Relaxed structures: Fe2Ge

In Fe2Ge, every Ge atom was replaced by Si or Pb. Each began in the structure of Fe2Ge, and the atoms and the lattice relaxed within its symmetry.

Fe2Ge (P63/mmc), spin-polarized, unstable to distortion according to a learned potential, relaxed in PBEsol (GPAW):
{"group": "P6_3/mmc", "cell": {"a": 4.071, "c": 4.932}, "sites": [["Fe", "2a", 0, 0, 0], ["Fe", "2c", "1/3", "2/3", 0.25], ["Ge", "2d", "1/3", "2/3", 0.75]]}

Fe2Si (P63/mmc), spin-polarized, unstable to distortion according to a learned potential, relaxed in PBEsol (GPAW):
{"group": "P6_3/mmc", "cell": {"a": 3.969, "c": 4.827}, "sites": [["Fe", "2a", 0, 0, 0], ["Fe", "2c", "1/3", "2/3", 0.25], ["Si", "2d", "1/3", "2/3", 0.75]]}

Fe2Si (P63/mmc), held on the lattice of Fe2Ge, spin-polarized, relaxed in PBEsol (GPAW):
{"group": "P6_3/mmc", "cell": {"a": 4.071, "c": 4.932}, "sites": [["Fe", "2a", 0, 0, 0], ["Fe", "2c", "1/3", "2/3", 0.25], ["Si", "2d", "1/3", "2/3", 0.75]]}
